Relaxed structures: In

The crystal structure of In was changed from R-3m to P21/m, Cmce, bcc or hcp. The composition was held, and the atoms and the lattice relaxed within each structure's symmetry.

In (R-3m), relaxed in PBE:
{"group": "R-3m", "cell": {"a": 3.553, "c": 7.628}, "sites": [["In", "3b", 0, 0, 0.5]]}

In (C2/m), relaxed in PBE:
{"group": "C2/m", "cell": {"a": 5.231, "b": 3.715, "c": 3.447, "beta": 123.86}, "sites": [["In", "2c", 0, 0, 0.5]]}

In (I4/mmm), relaxed in PBE:
{"group": "I4/mmm", "cell": {"a": 3.345, "c": 4.903}, "sites": [["In", "2b", 0, 0, 0.5]]}
